Relaxed structures: Ba5Sb4

In Ba5Sb4, one Ba atom in 20 (site 1 of 3) was replaced by K or Ra. All runs used one cell of 36 atoms, in which the atoms and the lattice relaxed.

Ba5Sb4 (P21/c), relaxed in PBEsol:
{"group": "P2_1/c", "cell": {"a": 9.865, "b": 9.006, "c": 8.966, "beta": 116.96}, "sites": [["Ba", "2a", 0, 0, 0], ["Ba", "4e", 0.2911, 0.1658, 0.8149], ["Ba", "4e", 0.2916, 0.6662, 0.9756], ["Sb", "4e", 0.0001, 0.6134, 0.1139], ["Sb", "4e", 0.398, 0.0004, 0.1986]]}

K substituting for Ba (site 1 of 3) in Ba5Sb4 (P21/c), 1 in 20, relaxed in PBEsol:
36
Lattice="8.7915 -4.4802 -0.0102 0.0068 -8.9267 8.9565 0.009 -8.9633 -8.9929" pbc="T T T"
Ba 6.258 -11.905 -6.072
Ba 2.532 -7.436 -6.055
Sb 8.785 -14.461 -5.492
Sb 3.536 -13.412 -4.512
Sb 5.271 -8.952 -4.511
Ba 0.005 -4.482 -4.496
Sb 8.782 -12.405 -3.487
Ba 6.232 -14.98 -2.999
Ba 2.55 -10.479 -3.005
Ba 6.33 -19.493 -1.543
Ba 2.528 -15.004 -1.516
Ba 6.232 -10.496 -1.536
Ba 2.515 -6.014 -1.537
Sb 0.031 -12.388 -1.054
Sb 8.769 -7.972 -1.049
Sb 3.671 -17.904 -0.041
Sb 5.269 -13.442 -0.023
Ba 0.008 -8.945 -0.018
Sb 3.538 -8.928 -0.023
Sb 5.137 -4.466 -0.006
K 0 0 0
Sb 0.038 -14.398 1.002
Sb 8.776 -9.982 1.008
Ba 6.292 -16.356 1.49
Ba 2.576 -11.875 1.49
Ba 6.28 -7.366 1.469
Ba 2.477 -2.878 1.497
Ba 6.257 -11.891 2.958
Ba 2.575 -7.39 2.953
Sb 0.025 -9.965 3.441
Sb 3.536 -13.418 4.464
Sb 5.271 -8.958 4.465
Ba 0.003 -4.463 4.478
Sb 0.022 -7.909 5.445
Ba 6.275 -14.934 6.008
Ba 2.549 -10.465 6.025

Ra substituting for Ba (site 1 of 3) in Ba5Sb4 (P21/c), 1 in 20, relaxed in PBEsol:
36
Lattice="8.8115 -4.495 -0.0034 0.0057 -8.972 9.011 0.0057 -8.9857 -9.0247" pbc="T T T"
Ba 6.243 -11.953 -6.01
Ba 2.58 -7.458 -6.009
Sb 8.815 -14.511 -5.507
Sb 3.512 -13.468 -4.513
Sb 5.31 -8.987 -4.518
Ba 0.003 -4.493 -4.512
Sb 8.813 -12.445 -3.49
Ba 6.245 -15.006 -3.016
Ba 2.573 -10.503 -3.018
Ba 6.262 -19.49 -1.515
Ba 2.58 -14.986 -1.503
Ba 6.242 -10.516 -1.506
Ba 2.556 -6.021 -1.503
Sb 0.013 -12.438 -1.043
Sb 8.807 -7.998 -1.042
Sb 3.567 -17.955 -0.018
Sb 5.311 -13.474 -0.006
Ba 0.006 -8.979 -0.007
Sb 3.512 -8.978 -0.011
Sb 5.256 -4.497 0.001
Ra 0 0 0
Sb 0.015 -14.455 1.025
Sb 8.81 -10.015 1.026
Ba 6.267 -16.432 1.486
Ba 2.58 -11.937 1.489
Ba 6.243 -7.467 1.486
Ba 2.561 -2.963 1.498
Ba 6.25 -11.95 3.001
Ba 2.578 -7.447 2.999
Sb 0.01 -10.008 3.473
Sb 3.512 -13.466 4.501
Sb 5.311 -8.985 4.496
Ba 0.003 -4.486 4.506
Sb 0.008 -7.942 5.489
Ba 6.243 -14.995 5.992
Ba 2.579 -10.499 5.993
